Relaxed structures: Ca3AsClBr2

In Ca3AsClBr2, every Cl atom was replaced by F or I. Each began in the structure of Ca3AsClBr2, and the atoms and the lattice relaxed within its symmetry.

Ca3AsClBr2 (P4/mmm), relaxed in MS2 (VASP):
{"group": "P4/mmm", "cell": {"a": 5.843, "c": 5.954}, "sites": [["As", "1b", 0, 0, 0.5], ["Br", "2f", 0, 0.5, 0], ["Ca", "1a", 0, 0, 0], ["Ca", "2e", 0, 0.5, 0.5], ["Cl", "1d", 0.5, 0.5, 0.5]]}

Ca3AsFBr2 (P4/mmm), unstable to distortion according to a learned potential, relaxed in PBEsol (our DFT code):
{"group": "P4/mmm", "cell": {"a": 5.611, "c": 5.906}, "sites": [["As", "1b", 0, 0, 0.5], ["Br", "2f", 0, 0.5, 0], ["Ca", "1a", 0, 0, 0], ["Ca", "2e", 0, 0.5, 0.5], ["F", "1d", 0.5, 0.5, 0.5]]}

Ca3AsFBr2 (P4/mmm), unstable to distortion according to a learned potential, relaxed in TM (VASP):
{"group": "P4/mmm", "cell": {"a": 5.641, "c": 5.929}, "sites": [["As", "1b", 0, 0, 0.5], ["Br", "2f", 0, 0.5, 0], ["Ca", "1a", 0, 0, 0], ["Ca", "2e", 0, 0.5, 0.5], ["F", "1d", 0.5, 0.5, 0.5]]}

Ca3AsFBr2 (P4/mmm), unstable to distortion according to a learned potential, relaxed in MS2 (VASP):
{"group": "P4/mmm", "cell": {"a": 5.684, "c": 5.988}, "sites": [["As", "1b", 0, 0, 0.5], ["Br", "2f", 0, 0.5, 0], ["Ca", "1a", 0, 0, 0], ["Ca", "2e", 0, 0.5, 0.5], ["F", "1d", 0.5, 0.5, 0.5]]}

Ca3AsIBr2 (P4/mmm), relaxed in PBEsol (our DFT code):
{"group": "P4/mmm", "cell": {"a": 6.027, "c": 5.822}, "sites": [["As", "1b", 0, 0, 0.5], ["Br", "2f", 0, 0.5, 0], ["Ca", "1a", 0, 0, 0], ["Ca", "2e", 0, 0.5, 0.5], ["I", "1d", 0.5, 0.5, 0.5]]}

Ca3AsIBr2 (P4/mmm), relaxed in TM (VASP):
{"group": "P4/mmm", "cell": {"a": 6.057, "c": 5.859}, "sites": [["As", "1b", 0, 0, 0.5], ["Br", "2f", 0, 0.5, 0], ["Ca", "1a", 0, 0, 0], ["Ca", "2e", 0, 0.5, 0.5], ["I", "1d", 0.5, 0.5, 0.5]]}

Ca3AsIBr2 (P4/mmm), relaxed in MS2 (VASP):
{"group": "P4/mmm", "cell": {"a": 6.115, "c": 5.903}, "sites": [["As", "1b", 0, 0, 0.5], ["Br", "2f", 0, 0.5, 0], ["Ca", "1a", 0, 0, 0], ["Ca", "2e", 0, 0.5, 0.5], ["I", "1d", 0.5, 0.5, 0.5]]}
